Hf2CrMoN4 (P4mm)

This crystal was modelled from Hf2TiMoN4 (P4mm; itself made from TiN by substitution) by replacing Ti by Zr, then replacing Zr by Cr.

PBE: plane-wave DFT (VASP), gave the structure
PET-OMat-S: machine-learned potential, relaxed for itself

Computing times, on virtual CPUs of a shared server
Method | k-points | One run
PBE (VASP) | 12×12×4 | 3.7 min on 2 CPUs
PET-OMat-S | n/a | under 1 s on 1 CPU
One run is the wall time to compute the 8-atom cell from scratch, at fixed geometry with those k-points, plus any analysis of its bands, orbitals and charges, which differs between methods.

A machine-learned potential finds that this structure, once disturbed, distorts and gains at least 14 meV per atom. The density of states is a broadened average over interpolated bands, and can be 20% or more from the value at the Fermi level itself. Bulk Hf2CrMoN4 was computed with parallel spins. At its relaxed geometry under PBE, the lower of two antiparallel starts ends about 35 meV per magnetic atom lower, so the moment, gap and stability given are not the ground state's.

data_Hf2CrMoN4
_symmetry_space_group_name_H-M 'P4mm'
_symmetry_Int_Tables_number 99
_cell_length_a 3.118
_cell_length_b 3.118
_cell_length_c 8.852
_cell_angle_alpha 90
_cell_angle_beta 90
_cell_angle_gamma 90
loop_
_atom_site_label
_atom_site_fract_x
_atom_site_fract_y
_atom_site_fract_z
N1 0 0 0.7392
N2 0.5 0.5 0.4969
N3 0 0 0.2428
N4 0.5 0.5 0.022
Cr1 0.5 0.5 0.248
Mo1 0 0 0.9982
Hf1 0.5 0.5 0.7686
Hf2 0 0 0.4843

Property | PBE | PET-OMat-S
Formation energy (eV/atom) | −1.023 | −1.084
Spin moment per atom (μB) | 0.40 | n/a
Volume per atom (Å³) | 10.76 | 10.74
Bulk modulus (GPa) | n/a | 240
Density of states at E_F (states/eV per atom) | 0.47 | n/a

It has no band gap in PBE, and the states at the Fermi level are mainly Mo d and Cr d.

At 0 K, PET-OMat-S finds it unstable, with imaginary vibration in a supercell of 32 atoms (down to 218i cm⁻¹).